Relaxed structures: Kr

Hydrostatic pressure was applied to Kr. The atoms and the lattice relaxed at each pressure.

Kr (P63/mmc), relaxed in LDA (GPAW):
{"group": "P6_3/mmc", "cell": {"a": 3.759, "c": 6.139}, "sites": [["Kr", "2c", "1/3", "2/3", 0.25]]}

Kr (P63/mmc), relaxed in r2SCAN+rVV10 (VASP):
{"group": "P6_3/mmc", "cell": {"a": 3.92, "c": 6.402}, "sites": [["Kr", "2c", "1/3", "2/3", 0.25]]}

Kr (P63/mmc), at 2 GPa, relaxed in HSE06+D3 (VASP):
{"group": "P6_3/mmc", "cell": {"a": 3.776, "c": 6.169}, "sites": [["Kr", "2c", "1/3", "2/3", 0.25]]}

Kr (P63/mmc), at 2 GPa, relaxed in rev-vdW-DF2 (VASP):
{"group": "P6_3/mmc", "cell": {"a": 3.69, "c": 6.026}, "sites": [["Kr", "2c", "1/3", "2/3", 0.25]]}

Kr (P63/mmc), at 2 GPa, relaxed in r2SCAN+D3(BJ) (VASP):
{"group": "P6_3/mmc", "cell": {"a": 3.689, "c": 6.025}, "sites": [["Kr", "2c", "1/3", "2/3", 0.25]]}

Kr (P63/mmc), at 2 GPa, relaxed in LDA (GPAW):
{"group": "P6_3/mmc", "cell": {"a": 3.563, "c": 5.82}, "sites": [["Kr", "2c", "1/3", "2/3", 0.25]]}

Kr (P63/mmc), at 2 GPa, relaxed in r2SCAN+rVV10 (VASP):
{"group": "P6_3/mmc", "cell": {"a": 3.666, "c": 5.986}, "sites": [["Kr", "2c", "1/3", "2/3", 0.25]]}

Kr (P63/mmc), at 4 GPa, relaxed in HSE06+D3 (VASP):
{"group": "P6_3/mmc", "cell": {"a": 3.619, "c": 5.908}, "sites": [["Kr", "2c", "1/3", "2/3", 0.25]]}

Kr (P63/mmc), at 4 GPa, relaxed in rev-vdW-DF2 (VASP):
{"group": "P6_3/mmc", "cell": {"a": 3.563, "c": 5.819}, "sites": [["Kr", "2c", "1/3", "2/3", 0.25]]}

Kr (P63/mmc), at 4 GPa, relaxed in r2SCAN+D3(BJ) (VASP):
{"group": "P6_3/mmc", "cell": {"a": 3.566, "c": 5.825}, "sites": [["Kr", "2c", "1/3", "2/3", 0.25]]}

Kr (P63/mmc), at 4 GPa, relaxed in LDA (GPAW):
{"group": "P6_3/mmc", "cell": {"a": 3.464, "c": 5.658}, "sites": [["Kr", "2c", "1/3", "2/3", 0.25]]}

Kr (P63/mmc), at 4 GPa, relaxed in r2SCAN+rVV10 (VASP):
{"group": "P6_3/mmc", "cell": {"a": 3.551, "c": 5.8}, "sites": [["Kr", "2c", "1/3", "2/3", 0.25]]}

Kr (P63/mmc), at 8 GPa, relaxed in HSE06+D3 (VASP):
{"group": "P6_3/mmc", "cell": {"a": 3.45, "c": 5.634}, "sites": [["Kr", "2c", "1/3", "2/3", 0.25]]}

Kr (P63/mmc), at 8 GPa, relaxed in rev-vdW-DF2 (VASP):
{"group": "P6_3/mmc", "cell": {"a": 3.418, "c": 5.581}, "sites": [["Kr", "2c", "1/3", "2/3", 0.25]]}

Kr (P63/mmc), at 8 GPa, relaxed in r2SCAN+D3(BJ) (VASP):
{"group": "P6_3/mmc", "cell": {"a": 3.424, "c": 5.593}, "sites": [["Kr", "2c", "1/3", "2/3", 0.25]]}

Kr (P63/mmc), at 8 GPa, relaxed in LDA (GPAW):
{"group": "P6_3/mmc", "cell": {"a": 3.343, "c": 5.462}, "sites": [["Kr", "2c", "1/3", "2/3", 0.25]]}

Kr (P63/mmc), at 8 GPa, relaxed in r2SCAN+rVV10 (VASP):
{"group": "P6_3/mmc", "cell": {"a": 3.415, "c": 5.578}, "sites": [["Kr", "2c", "1/3", "2/3", 0.25]]}
